Computed properties of Ag2RuBr6 (Fm-3m)

This crystal was derived from K2RuBr6 (Fm-3m) by replacing K by Ag.

Structure relaxed by r2SCAN in our DFT code. Also run on that structure: PBEsol+SOC (VASP). Relaxed separately: PBEsol (our DFT code).

Computing times, on virtual CPUs of a shared AMD EPYC server
Method | k-points | One run
r2SCAN (our DFT code) | 6×6×6 | 46 s on 1 CPU
PBEsol (our DFT code) | 6×6×6 | 35 s on 1 CPU
PBEsol+SOC (VASP) | 6×6×6 | not given
LAK (VASP) | 6×6×6 | not given
OFR2 (VASP) | 6×6×6 | not given
PBEsol+DMFT (w2dynamics) | 6×6×6 | not given
One run is the wall time to compute the 9-atom cell from scratch, at fixed geometry with those k-points, plus any analysis of its bands, orbitals and charges, which differs between methods. DMFT's k-points and times are for primitive cells, which can have fewer atoms, and one run covers its bands and all the iterations of its loop.

A machine-learned potential finds that this structure, once disturbed, distorts and gains at least 215 meV per atom. r2SCAN tends to overstate a metal's moments. r2SCAN often misses the gap of magnetic compounds like this one. The formation energy's elemental references include the Br2 molecule. The density of states is a broadened average over interpolated bands, and can be 20% or more from the value at the Fermi level itself. Bulk Ag2RuBr6 was computed with parallel spins. At its relaxed geometry under PBEsol, the lower of two antiparallel starts ends about 25 meV per magnetic atom lower, so the moment, gap and stability given are not the ground state's. A review of the runs doubts the spin moment per atom and density of states from LDA (SIESTA), as the run may have ended in a false, metastable or unconverged electronic or spin state.

Method | Formation energy (eV/atom) | Spin moment per atom (μB) | Volume per atom (Å³) | Density of states at E_F (states/eV per atom)
r2SCAN | −0.313 | 0.22 | 27.12 | 0.43
PBEsol | −0.152 | 0.21 | 25.50 | 0.55
PBEsol+SOC | n/a | 0.21 | n/a | 0.51

It has no band gap in r2SCAN, and the states at the Fermi level are mainly Ru d and Br p. Local-orbital LDA in the program SIESTA disagrees on the density of states at E_F, giving 0.87 states/eV per atom. The hybrid HSE06 in our DFT code has no result, as its electronic state failed the program's own checks. The hybrid HSE06 in the program VASP has no result, as it failed a test of convergence. Dynamical mean-field theory (PBEsol+DMFT in w2dynamics; U = 4.8 eV and J = 0.62 eV on Ru d; a static U of 3 eV on Br p) describes the paramagnet at 600 K. Such results depend on U and J, and some true Mott insulators stay metals. The paramagnet is a bad metal, in which d electrons of Ru scatter too strongly to form quasiparticles, so it has no mass enhancement. It has unscreened d moments of up to 1.6 μB.

At 0 K, r2SCAN finds it unstable in this magnetic order.

{"space_group": "Fm-3m (No. 225)", "abc_angstrom": [9.92, 9.92, 9.92], "angles": [90, 90, 90], "sites": [["Ag", "8c", 0.25, 0.25, 0.25], ["Br", "24e", 0, 0, 0.2475], ["Ru", "4a", 0, 0, 0]]}